Relaxed structures: MoSeTe

In MoSeTe, every Mo atom was replaced by V, Zr, Nb or W. Each began in the structure of MoSeTe, and the atoms and the lattice relaxed within its symmetry.

VSeTe (P-6m2), spin-polarized, relaxed in rev-vdW-DF2 (VASP):
{"group": "P-6m2", "cell": {"a": 3.444, "c": 13.058}, "sites": [["Se", "2g", 0, 0, 0.3809], ["Te", "2h", "1/3", "2/3", 0.1372], ["V", "1a", 0, 0, 0], ["V", "1d", "1/3", "2/3", 0.5]]}

NbSeTe (P-6m2), relaxed in rev-vdW-DF2 (VASP):
{"group": "P-6m2", "cell": {"a": 3.537, "c": 13.418}, "sites": [["Nb", "1a", 0, 0, 0], ["Nb", "1d", "1/3", "2/3", 0.5], ["Se", "2g", 0, 0, 0.377], ["Te", "2h", "1/3", "2/3", 0.1421]]}

VSeTe (P-6m2), held on the lattice of MoSeTe, spin-polarized, relaxed in rev-vdW-DF2 (VASP):
{"group": "P-6m2", "cell": {"a": 3.417, "c": 13.55}, "sites": [["Se", "2g", 0, 0, 0.384], ["Te", "2h", "1/3", "2/3", 0.1342], ["V", "1a", 0, 0, 0], ["V", "1d", "1/3", "2/3", 0.5]]}
